Tetragonal Pd4BC from first principles

This crystal was modelled from Ni4BC (I422; itself made from Ta2B by substitution) by replacing Ni by Pd.

How was it computed?
Structure relaxed by PBEsol in the program Quantum ESPRESSO. Relaxed separately: the machine-learned potential PET-OMat-S.

Computing times, on virtual CPUs of a shared Intel Xeon server
Method | k-points | One run
PBEsol (Quantum ESPRESSO) | 12×12×12 | 82 s on 8 CPUs
PET-OMat-S | n/a | under 1 s on 1 CPU
One run is the wall time to compute the 6-atom cell from scratch, at fixed geometry with those k-points, plus any analysis of its bands, orbitals and charges, which differs between methods.

A machine-learned potential finds that this structure, once disturbed, distorts and gains at least 219 meV per atom. The formation energy's elemental references include diamond-cubic C. The density of states is a broadened average over interpolated bands, and can be 20% or more from the value at the Fermi level itself.

Where are the atoms?
{"space_group": "I422 (No. 97)", "abc_angstrom": [5.306, 5.306, 4.935], "angles": [90, 90, 90], "sites": [["B", "2b", 0, 0, 0.5], ["C", "2a", 0, 0, 0], ["Pd", "8j", 0.1809, 0.3191, 0.25]]}

What does the calculation predict?
Method | Formation energy (eV/atom) | Volume per atom (Å³) | Density of states at E_F (states/eV per atom)
PBEsol | 0.361 | 11.58 | 0.41
PET-OMat-S | 0.381 | 12.02 | n/a

It has no band gap in PBEsol, and the states at the Fermi level are mainly Pd d.

What is known of its stability?
At 0 K, PET-OMat-S finds it unstable, with imaginary vibration at the zone centre (down to 191i cm⁻¹). In PBEsol it is unstable against its elements.